Relaxed structures: InAl2NP2

A uniaxial stress strained InAl2NP2 along [001]. Positive strain is tensile. Indices refer to the conventional cell of the ordered crystal (I-4m2). The atoms and the rest of the lattice relaxed, so that the only stress is the imposed one.

InAl2NP2 (I-4m2), relaxed in WC (GPAW):
{"group": "I-4m2", "cell": {"a": 3.745, "c": 15.133}, "sites": [["Al", "4e", 0, 0, 0.1979], ["In", "2b", 0, 0, 0.5], ["N", "2c", 0, 0.5, 0.25], ["P", "4f", 0, 0.5, 0.6068]]}

InAl2NP2 (I-4m2), -1.5% uniaxial strain along [001], relaxed in r2SCAN (VASP):
{"group": "I-4m2", "cell": {"a": 3.748, "c": 15.094}, "sites": [["Al", "4e", 0, 0, 0.1976], ["In", "2b", 0, 0, 0.5], ["N", "2c", 0, 0.5, 0.25], ["P", "4f", 0, 0.5, 0.6071]]}

InAl2NP2 (I-4m2), -1.5% uniaxial strain along [001], relaxed in PBEsol (Quantum ESPRESSO):
{"group": "I-4m2", "cell": {"a": 3.761, "c": 14.873}, "sites": [["Al", "4e", 0, 0, 0.1995], ["In", "2b", 0, 0, 0.5], ["N", "2c", 0, 0.5, 0.25], ["P", "4f", 0, 0.5, 0.6078]]}

InAl2NP2 (I-4m2), -1.5% uniaxial strain along [001], relaxed in WC (GPAW):
{"group": "I-4m2", "cell": {"a": 3.763, "c": 14.904}, "sites": [["Al", "4e", 0, 0, 0.1991], ["In", "2b", 0, 0, 0.5], ["N", "2c", 0, 0.5, 0.25], ["P", "4f", 0, 0.5, 0.6075]]}

InAl2NP2 (I-4m2), -3% uniaxial strain along [001], relaxed in r2SCAN (VASP):
{"group": "I-4m2", "cell": {"a": 3.766, "c": 14.864}, "sites": [["Al", "4e", 0, 0, 0.1987], ["In", "2b", 0, 0, 0.5], ["N", "2c", 0, 0.5, 0.25], ["P", "4f", 0, 0.5, 0.6078]]}

InAl2NP2 (I-4m2), -3% uniaxial strain along [001], relaxed in PBEsol (Quantum ESPRESSO):
{"group": "I-4m2", "cell": {"a": 3.778, "c": 14.646}, "sites": [["Al", "4e", 0, 0, 0.2008], ["In", "2b", 0, 0, 0.5], ["N", "2c", 0, 0.5, 0.25], ["P", "4f", 0, 0.5, 0.6084]]}

InAl2NP2 (I-4m2), -3% uniaxial strain along [001], relaxed in WC (GPAW):
{"group": "I-4m2", "cell": {"a": 3.781, "c": 14.677}, "sites": [["Al", "4e", 0, 0, 0.2003], ["In", "2b", 0, 0, 0.5], ["N", "2c", 0, 0.5, 0.25], ["P", "4f", 0, 0.5, 0.6082]]}

InAl2NP2 (I-4m2), -4.5% uniaxial strain along [001], relaxed in r2SCAN (VASP):
{"group": "I-4m2", "cell": {"a": 3.784, "c": 14.634}, "sites": [["Al", "4e", 0, 0, 0.2], ["In", "2b", 0, 0, 0.5], ["N", "2c", 0, 0.5, 0.25], ["P", "4f", 0, 0.5, 0.6085]]}

InAl2NP2 (I-4m2), -4.5% uniaxial strain along [001], relaxed in PBEsol (Quantum ESPRESSO):
{"group": "I-4m2", "cell": {"a": 3.796, "c": 14.42}, "sites": [["Al", "4e", 0, 0, 0.2022], ["In", "2b", 0, 0, 0.5], ["N", "2c", 0, 0.5, 0.25], ["P", "4f", 0, 0.5, 0.6092]]}

InAl2NP2 (I-4m2), -4.5% uniaxial strain along [001], relaxed in WC (GPAW):
{"group": "I-4m2", "cell": {"a": 3.799, "c": 14.45}, "sites": [["Al", "4e", 0, 0, 0.2017], ["In", "2b", 0, 0, 0.5], ["N", "2c", 0, 0.5, 0.25], ["P", "4f", 0, 0.5, 0.6089]]}

InAl2NP2 (I-4m2), -4.5% uniaxial strain along [001], other dimensions held, relaxed in r2SCAN (VASP):
{"group": "I-4m2", "cell": {"a": 3.731, "c": 14.634}, "sites": [["Al", "4e", 0, 0, 0.2001], ["In", "2b", 0, 0, 0.5], ["N", "2c", 0, 0.5, 0.25], ["P", "4f", 0, 0.5, 0.6084]]}

InAl2NP2 (I-4m2), -4.5% uniaxial strain along [001], other dimensions held, relaxed in PBEsol (Quantum ESPRESSO):
{"group": "I-4m2", "cell": {"a": 3.743, "c": 14.42}, "sites": [["Al", "4e", 0, 0, 0.2022], ["In", "2b", 0, 0, 0.5], ["N", "2c", 0, 0.5, 0.25], ["P", "4f", 0, 0.5, 0.6091]]}

InAl2NP2 (I-4m2), -4.5% uniaxial strain along [001], other dimensions held, relaxed in WC (GPAW):
{"group": "I-4m2", "cell": {"a": 3.745, "c": 14.45}, "sites": [["Al", "4e", 0, 0, 0.2017], ["In", "2b", 0, 0, 0.5], ["N", "2c", 0, 0.5, 0.25], ["P", "4f", 0, 0.5, 0.6088]]}
